Tetragonal Hf5TiRh4 from first principles

The starting structure is a calculated one from the Alexandria database (agm003638742).

r2SCAN: meta-GGA DFT (our DFT code), gave the structure
HSE06: hybrid DFT (our DFT code), at the r2SCAN geometry
PBEsol: plane-wave DFT (our DFT code), relaxed for itself
PET-OMat-S: machine-learned potential, relaxed for itself

Computing times, on virtual CPUs of a shared AMD EPYC server
Method | k-points | One run
r2SCAN (our DFT code) | 10×10×2 | 74 s on 1 CPU
r2SCAN (VASP) | 10×10×2 | not given
PBEsol (our DFT code) | 10×10×2 | 48 s on 1 CPU
MVS (VASP) | 10×10×2 | not given
r2SCAN+SOC (our DFT code) | 10×10×2 | 54 s on 4 CPUs
HSE06 (our DFT code) | 10×10×2 | 44 s on 8 CPUs
HSEsol (our DFT code) | 10×10×2 | 45 s on 8 CPUs
PET-OMat-S | n/a | under 1 s on 1 CPU
One run is the wall time to compute the 10-atom cell from scratch, at fixed geometry with those k-points, plus any analysis of its bands, orbitals and charges, which differs between methods.

HSE06 tends to make a metal's bands too wide and its moments too large, so a GGA is often nearer to measurement. The density of states is a broadened average over interpolated bands, and can be 20% or more from the value at the Fermi level itself.

The crystal is tetragonal, P4/mmm (No. 123), with a = 3.288 Å, c = 16.299 Å. Its sites are Ti 1d (1/2, 1/2, 1/2); Rh 2h (1/2, 1/2, 0.0963), 2h (1/2, 1/2, 0.2874); Hf 1a (0, 0, 0), 2g (0, 0, 0.1951), 2g (0, 0, 0.3904).

At 0 K, PBEsol finds no imaginary vibration at the zone centre, though PET-OMat-S finds it unstable, with imaginary vibration in a supercell of 40 atoms (down to 125i cm⁻¹).

Property | r2SCAN | HSE06 | PBEsol | PET-OMat-S
Formation energy (eV/atom) | −0.719 | n/a | −0.675 | −0.689
Volume per atom (Å³) | 17.62 | n/a | 17.23 | 17.85
Bulk modulus (GPa) | n/a | n/a | 172 | 155
Density of states at E_F (states/eV per atom) | 0.77 | 0.60 | 0.81 | n/a
Shear modulus (GPa) | n/a | n/a | 54 | 30
Debye temperature from elasticity (K) | n/a | n/a | 263 | 199
Highest phonon at Γ (cm⁻¹) | n/a | n/a | 240 | 228

It has no band gap in r2SCAN, and the states at the Fermi level are mainly Hf d and Rh d. It has none in HSE06 or HSEsol either.